Relaxed structures: SnSi3

In SnSi3, one Si atom in 27 (site 3 of 9) was replaced by Ge, As or Sb. All runs used one cell of 36 atoms, in which the atoms and the lattice relaxed.

SnSi3 (P3m1), relaxed in r2SCAN+rVV10:
{"group": "P3m1", "cell": {"a": 4.016, "c": 20.036}, "sites": [["Si", "1b", "1/3", "2/3", 0.0279], ["Si", "1b", "1/3", "2/3", 0.1445], ["Si", "1b", "1/3", "2/3", 0.3601], ["Si", "1b", "1/3", "2/3", 0.4788], ["Si", "1b", "1/3", "2/3", 0.8127], ["Si", "1c", "2/3", "1/3", 0.3241], ["Si", "1c", "2/3", "1/3", 0.5154], ["Si", "1c", "2/3", "1/3", 0.6331], ["Si", "1c", "2/3", "1/3", 0.8482], ["Sn", "1b", "1/3", "2/3", 0.6827], ["Sn", "1c", "2/3", "1/3", 0.1943], ["Sn", "1c", "2/3", "1/3", 0.9781]]}

SnSi3 (P3m1), relaxed in HSE06:
{"group": "P3m1", "cell": {"a": 4.024, "c": 20.038}, "sites": [["Si", "1b", "1/3", "2/3", 0.1872], ["Si", "1b", "1/3", "2/3", 0.5212], ["Si", "1b", "1/3", "2/3", 0.64], ["Si", "1b", "1/3", "2/3", 0.8554], ["Si", "1b", "1/3", "2/3", 0.9723], ["Si", "1c", "2/3", "1/3", 0.1515], ["Si", "1c", "2/3", "1/3", 0.3666], ["Si", "1c", "2/3", "1/3", 0.4845], ["Si", "1c", "2/3", "1/3", 0.6763], ["Sn", "1b", "1/3", "2/3", 0.3173], ["Sn", "1c", "2/3", "1/3", 0.0215], ["Sn", "1c", "2/3", "1/3", 0.8062]]}

Ge substituting for Si (site 3 of 9) in SnSi3 (P3m1), 1 in 27, relaxed in r2SCAN:
{"group": "P31m", "cell": {"a": 6.982, "c": 20.096}, "sites": [["Ge", "1a", 0, 0, 0.3667], ["Si", "1a", 0, 0, 0.1518], ["Si", "1a", 0, 0, 0.4861], ["Si", "1a", 0, 0, 0.676], ["Si", "2b", "1/3", "2/3", 0.1511], ["Si", "2b", "1/3", "2/3", 0.3671], ["Si", "2b", "1/3", "2/3", 0.4848], ["Si", "2b", "1/3", "2/3", 0.6763], ["Si", "3c", 0, 0.333, 0.972], ["Si", "3c", 0, 0.3331, 0.8554], ["Si", "3c", 0, 0.3336, 0.5216], ["Si", "3c", 0, 0.3337, 0.6402], ["Si", "3c", 0, 0.334, 0.1869], ["Sn", "1a", 0, 0, 0.0217], ["Sn", "1a", 0, 0, 0.8058], ["Sn", "2b", "1/3", "2/3", 0.0212], ["Sn", "2b", "1/3", "2/3", 0.8061], ["Sn", "3c", 0, 0.3376, 0.3168]]}

Ge substituting for Si (site 3 of 9) in SnSi3 (P3m1), 1 in 27, relaxed in PBEsol:
{"group": "P31m", "cell": {"a": 6.959, "c": 20.021}, "sites": [["Ge", "1a", 0, 0, 0.3674], ["Si", "1a", 0, 0, 0.1523], ["Si", "1a", 0, 0, 0.487], ["Si", "1a", 0, 0, 0.675], ["Si", "2b", "1/3", "2/3", 0.1515], ["Si", "2b", "1/3", "2/3", 0.3677], ["Si", "2b", "1/3", "2/3", 0.4855], ["Si", "2b", "1/3", "2/3", 0.6754], ["Si", "3c", 0, 0.3329, 0.9718], ["Si", "3c", 0, 0.333, 0.8552], ["Si", "3c", 0, 0.3337, 0.5215], ["Si", "3c", 0, 0.3338, 0.6402], ["Si", "3c", 0, 0.3341, 0.1869], ["Sn", "1a", 0, 0, 0.0223], ["Sn", "1a", 0, 0, 0.8047], ["Sn", "2b", "1/3", "2/3", 0.0217], ["Sn", "2b", "1/3", "2/3", 0.8051], ["Sn", "3c", 0, 0.3379, 0.3168]]}

Ge substituting for Si (site 3 of 9) in SnSi3 (P3m1), 1 in 27, relaxed in HSE06:
{"group": "P31m", "cell": {"a": 6.977, "c": 20.061}, "sites": [["Ge", "1a", 0, 0, 0.3664], ["Si", "1a", 0, 0, 0.1516], ["Si", "1a", 0, 0, 0.4861], ["Si", "1a", 0, 0, 0.6764], ["Si", "2b", "1/3", "2/3", 0.1509], ["Si", "2b", "1/3", "2/3", 0.3668], ["Si", "2b", "1/3", "2/3", 0.4846], ["Si", "2b", "1/3", "2/3", 0.6767], ["Si", "3c", 0, 0.333, 0.9722], ["Si", "3c", 0, 0.3331, 0.8554], ["Si", "3c", 0, 0.3337, 0.5216], ["Si", "3c", 0, 0.3337, 0.6404], ["Si", "3c", 0, 0.3341, 0.1867], ["Sn", "1a", 0, 0, 0.0216], ["Sn", "1a", 0, 0, 0.8062], ["Sn", "2b", "1/3", "2/3", 0.021], ["Sn", "2b", "1/3", "2/3", 0.8065], ["Sn", "3c", 0, 0.3379, 0.3166]]}

As substituting for Si (site 3 of 9) in SnSi3 (P3m1), 1 in 27, relaxed in r2SCAN:
{"group": "P31m", "cell": {"a": 6.988, "c": 20.048}, "sites": [["As", "1a", 0, 0, 0.3677], ["Si", "1a", 0, 0, 0.1515], ["Si", "1a", 0, 0, 0.489], ["Si", "1a", 0, 0, 0.6754], ["Si", "2b", "1/3", "2/3", 0.1511], ["Si", "2b", "1/3", "2/3", 0.3696], ["Si", "2b", "1/3", "2/3", 0.487], ["Si", "2b", "1/3", "2/3", 0.6754], ["Si", "3c", 0, 0.3331, 0.6404], ["Si", "3c", 0, 0.3333, 0.9719], ["Si", "3c", 0, 0.3333, 0.8549], ["Si", "3c", 0, 0.3335, 0.1855], ["Si", "3c", 0, 0.3344, 0.5218], ["Sn", "1a", 0, 0, 0.0211], ["Sn", "1a", 0, 0, 0.8056], ["Sn", "2b", "1/3", "2/3", 0.021], ["Sn", "2b", "1/3", "2/3", 0.8056], ["Sn", "3c", 0, 0.3441, 0.3156]]}

As substituting for Si (site 3 of 9) in SnSi3 (P3m1), 1 in 27, relaxed in PBEsol:
{"group": "P31m", "cell": {"a": 6.965, "c": 19.971}, "sites": [["As", "1a", 0, 0, 0.3679], ["Si", "1a", 0, 0, 0.152], ["Si", "1a", 0, 0, 0.4896], ["Si", "1a", 0, 0, 0.6745], ["Si", "2b", "1/3", "2/3", 0.1517], ["Si", "2b", "1/3", "2/3", 0.3702], ["Si", "2b", "1/3", "2/3", 0.4878], ["Si", "2b", "1/3", "2/3", 0.6745], ["Si", "3c", 0, 0.3331, 0.6403], ["Si", "3c", 0, 0.3333, 0.8548], ["Si", "3c", 0, 0.3333, 0.9718], ["Si", "3c", 0, 0.3335, 0.1855], ["Si", "3c", 0, 0.3344, 0.5216], ["Sn", "1a", 0, 0, 0.0217], ["Sn", "1a", 0, 0, 0.8047], ["Sn", "2b", "1/3", "2/3", 0.0216], ["Sn", "2b", "1/3", "2/3", 0.8047], ["Sn", "3c", 0, 0.3442, 0.3156]]}

As substituting for Si (site 3 of 9) in SnSi3 (P3m1), 1 in 27, relaxed in HSE06:
{"group": "P31m", "cell": {"a": 6.984, "c": 19.997}, "sites": [["As", "1a", 0, 0, 0.3675], ["Si", "1a", 0, 0, 0.1515], ["Si", "1a", 0, 0, 0.489], ["Si", "1a", 0, 0, 0.6754], ["Si", "2b", "1/3", "2/3", 0.1512], ["Si", "2b", "1/3", "2/3", 0.3696], ["Si", "2b", "1/3", "2/3", 0.4871], ["Si", "2b", "1/3", "2/3", 0.6754], ["Si", "3c", 0, 0.3331, 0.6404], ["Si", "3c", 0, 0.3333, 0.972], ["Si", "3c", 0, 0.3333, 0.8547], ["Si", "3c", 0, 0.3335, 0.1857], ["Si", "3c", 0, 0.3345, 0.5216], ["Sn", "1a", 0, 0, 0.021], ["Sn", "1a", 0, 0, 0.8057], ["Sn", "2b", "1/3", "2/3", 0.0208], ["Sn", "2b", "1/3", "2/3", 0.8056], ["Sn", "3c", 0, 0.344, 0.3158]]}

Sb substituting for Si (site 3 of 9) in SnSi3 (P3m1), 1 in 27, relaxed in r2SCAN:
{"group": "P31m", "cell": {"a": 7.018, "c": 20.125}, "sites": [["Sb", "1a", 0, 0, 0.367], ["Si", "1a", 0, 0, 0.152], ["Si", "1a", 0, 0, 0.4956], ["Si", "1a", 0, 0, 0.6755], ["Si", "2b", "1/3", "2/3", 0.1487], ["Si", "2b", "1/3", "2/3", 0.3701], ["Si", "2b", "1/3", "2/3", 0.4878], ["Si", "2b", "1/3", "2/3", 0.6769], ["Si", "3c", 0, 0.3319, 0.9715], ["Si", "3c", 0, 0.3323, 0.8549], ["Si", "3c", 0, 0.335, 0.642], ["Si", "3c", 0, 0.3365, 0.1833], ["Si", "3c", 0, 0.3367, 0.5238], ["Sn", "1a", 0, 0, 0.0215], ["Sn", "1a", 0, 0, 0.8054], ["Sn", "2b", "1/3", "2/3", 0.0192], ["Sn", "2b", "1/3", "2/3", 0.8066], ["Sn", "3c", 0, 0.3615, 0.3127]]}

Sb substituting for Si (site 3 of 9) in SnSi3 (P3m1), 1 in 27, relaxed in PBEsol:
{"group": "P31m", "cell": {"a": 6.994, "c": 20.04}, "sites": [["Sb", "1a", 0, 0, 0.3674], ["Si", "1a", 0, 0, 0.1527], ["Si", "1a", 0, 0, 0.4966], ["Si", "1a", 0, 0, 0.6743], ["Si", "2b", "1/3", "2/3", 0.1491], ["Si", "2b", "1/3", "2/3", 0.3706], ["Si", "2b", "1/3", "2/3", 0.4885], ["Si", "2b", "1/3", "2/3", 0.6761], ["Si", "3c", 0, 0.3316, 0.9715], ["Si", "3c", 0, 0.3319, 0.8547], ["Si", "3c", 0, 0.3351, 0.6419], ["Si", "3c", 0, 0.3364, 0.1832], ["Si", "3c", 0, 0.3369, 0.5236], ["Sn", "1a", 0, 0, 0.0223], ["Sn", "1a", 0, 0, 0.8043], ["Sn", "2b", "1/3", "2/3", 0.0196], ["Sn", "2b", "1/3", "2/3", 0.8059], ["Sn", "3c", 0, 0.362, 0.3127]]}

Sb substituting for Si (site 3 of 9) in SnSi3 (P3m1), 1 in 27, relaxed in r2SCAN+rVV10:
{"group": "P31m", "cell": {"a": 6.996, "c": 20.081}, "sites": [["Sb", "1a", 0, 0, 0.3669], ["Si", "1a", 0, 0, 0.1522], ["Si", "1a", 0, 0, 0.4956], ["Si", "1a", 0, 0, 0.6754], ["Si", "2b", "1/3", "2/3", 0.1487], ["Si", "2b", "1/3", "2/3", 0.3702], ["Si", "2b", "1/3", "2/3", 0.4879], ["Si", "2b", "1/3", "2/3", 0.6768], ["Si", "3c", 0, 0.3318, 0.9715], ["Si", "3c", 0, 0.3322, 0.8549], ["Si", "3c", 0, 0.335, 0.642], ["Si", "3c", 0, 0.3364, 0.1833], ["Si", "3c", 0, 0.3367, 0.5237], ["Sn", "1a", 0, 0, 0.0218], ["Sn", "1a", 0, 0, 0.8051], ["Sn", "2b", "1/3", "2/3", 0.0194], ["Sn", "2b", "1/3", "2/3", 0.8064], ["Sn", "3c", 0, 0.3617, 0.3126]]}

Sb substituting for Si (site 3 of 9) in SnSi3 (P3m1), 1 in 27, relaxed in HSE06:
{"group": "P31m", "cell": {"a": 7.011, "c": 20.076}, "sites": [["Sb", "1a", 0, 0, 0.367], ["Si", "1a", 0, 0, 0.152], ["Si", "1a", 0, 0, 0.4957], ["Si", "1a", 0, 0, 0.6754], ["Si", "2b", "1/3", "2/3", 0.1487], ["Si", "2b", "1/3", "2/3", 0.37], ["Si", "2b", "1/3", "2/3", 0.4879], ["Si", "2b", "1/3", "2/3", 0.6768], ["Si", "3c", 0, 0.3319, 0.9716], ["Si", "3c", 0, 0.3323, 0.8547], ["Si", "3c", 0, 0.335, 0.6419], ["Si", "3c", 0, 0.3364, 0.1835], ["Si", "3c", 0, 0.3369, 0.5237], ["Sn", "1a", 0, 0, 0.0214], ["Sn", "1a", 0, 0, 0.8054], ["Sn", "2b", "1/3", "2/3", 0.0191], ["Sn", "2b", "1/3", "2/3", 0.8066], ["Sn", "3c", 0, 0.361, 0.3129]]}
